Computed properties of Ta4WMo5 (P4/mmm)

The starting structure is a calculated one from the Alexandria database (agm003647840).

Our DFT code relaxed the cell in r2SCAN, with our DFT code's soft PAW datasets, plane waves to 500 eV, Gaussian smearing of 0.1 eV. That geometry also served for the hybrid HSE06 (our DFT code). A copy was also relaxed with PBEsol (our DFT code) and the machine-learned potential MACE-MPA-0.

Computing times, on virtual CPUs of a shared AMD EPYC server
Method | k-points | One run
r2SCAN (our DFT code) | 10×10×2 | 50 s on 1 CPU
r2SCAN (VASP) | 10×10×2 | not given
PBEsol (our DFT code) | 10×10×2 | 33 s on 1 CPU
r2SCAN+SOC (our DFT code) | 10×10×2 | 72 s on 2 CPUs
HSE06 (our DFT code) | 10×10×2 | 44 s on 6 CPUs
MACE-MPA-0 | n/a | under 1 s on 1 CPU
One run is the wall time to compute the 10-atom cell from scratch, at fixed geometry with those k-points, plus any analysis of its bands, orbitals and charges, which differs between methods.

HSE06 tends to make a metal's bands too wide and its moments too large, so a GGA is often nearer to measurement. The density of states is a broadened average over interpolated bands, and can be 20% or more from the value at the Fermi level itself.

The crystal is tetragonal (P4/mmm). Its primitive cell in fractional coordinates:
a, b, c = 3.203, 3.203, 16.048 Å; α, β, γ = 90°, 90°, 90°
Mo 0.5 0.5 0.5
Mo 0.5 0.5 0.0966
Mo 0.5 0.5 0.9034
Mo 0.5 0.5 0.2983
Mo 0.5 0.5 0.7017
Ta 0 0 0.1987
Ta 0 0 0.8013
Ta 0 0 0.3993
Ta 0 0 0.6007
W 0 0 0

At 0 K, PBEsol finds no imaginary vibration at the zone centre.

Property | r2SCAN | HSE06 | PBEsol | MACE-MPA-0
Formation energy (eV/atom) | −0.179 | n/a | −0.173 | −0.168
Volume per atom (Å³) | 16.46 | n/a | 16.16 | 16.66
Bulk modulus (GPa) | n/a | n/a | 258 | 290
Density of states at E_F (states/eV per atom) | 0.53 | 0.47 | 0.53 | n/a
Shear modulus (GPa) | n/a | n/a | 105 | 94
Debye temperature from elasticity (K) | n/a | n/a | 358 | 342
Highest phonon at Γ (cm⁻¹) | n/a | n/a | 258 | 249

It has no band gap in r2SCAN, and the states at the Fermi level are mainly Mo d and Ta d. It has none in HSE06 either.